Trigonal Zr2GeC from first principles

Zr2GeC was built from Zr2GaC (R-3m) by replacing Ga by Ge.

Method
We optimised the atoms and lattice with plane-wave r2SCAN in our DFT code, keeping the symmetry. For comparison we relaxed it with PBEsol (our DFT code).

Computing times, on virtual CPUs of a shared AMD EPYC server
Method | k-points | One run
r2SCAN (our DFT code) | 13×13×13 | 54 s on 1 CPU
PBEsol (our DFT code) | 13×13×13 | 25 s on 1 CPU
LAK (VASP) | 13×13×13 | not given
HSE06 (our DFT code) | 11×11×11 | 32 s on 8 CPUs
HSEsol (our DFT code) | 11×11×11 | 62 s on 8 CPUs
One run is the wall time to compute the 4-atom cell from scratch, at fixed geometry with those k-points, plus any analysis of its bands, orbitals and charges, which differs between methods.

The formation energy's elemental references include diamond-cubic C. The plasma energy is the unscreened one, from the bands' slopes on the Fermi surface, which was sampled on a fine grid of its own, and not on the k-mesh. It is not the plasmon's energy, which is shifted by transitions between bands. Among metals that have been measured, Drude fits to optical data mostly come within 10% of such values for simple and noble metals. They are up to about 40% lower for transition metals and their compounds, and lower still for strongly correlated ones. The mean over directions is a root mean square. The product ρλ of resistivity and mean free path follows from the Fermi surface alone, which was sampled on a fine grid of its own, and not on the k-mesh. It assumes one mean free path λ for all electrons, and gives neither ρ nor λ by itself. The smaller it is, the less resistivity a thin film's or wire's surfaces add. As a guide to real films it is rough: among metals that have been measured, fits to resistivity against thickness match it for some, and are larger for most, at times tenfold. The mean over directions is a harmonic one.

Structure
data_Zr2GeC
_symmetry_space_group_name_H-M 'R-3m'
_symmetry_Int_Tables_number 166
_cell_length_a 3.367
_cell_length_b 3.367
_cell_length_c 20.222
_cell_angle_alpha 90
_cell_angle_beta 90
_cell_angle_gamma 120
loop_
_atom_site_label
_atom_site_fract_x
_atom_site_fract_y
_atom_site_fract_z
C1 0 0 0.5
Ge1 0 0 0
Zr1 0 0 0.2295

Properties
Method | Formation energy (eV/atom) | Volume per atom (Å³) | Drude plasma energy (mean over directions), in eV | Resistivity times mean free path, ρλ (mean over directions), in 10⁻¹⁶ Ω m²
r2SCAN | −0.882 | 16.54 | 4.79 | 14.2
PBEsol | −0.852 | 16.13 | 4.71 | 14.5

It has no band gap in r2SCAN, and the states at the Fermi level are mainly Zr d. It has none in HSE06 or HSEsol either.

Stability
At 0 K, PBEsol in the program VASP finds no imaginary vibration at the zone centre, though the machine-learned potential PET-MAD-S 1.6 finds it unstable, with imaginary vibration in a supercell of 64 atoms (down to 100i cm⁻¹).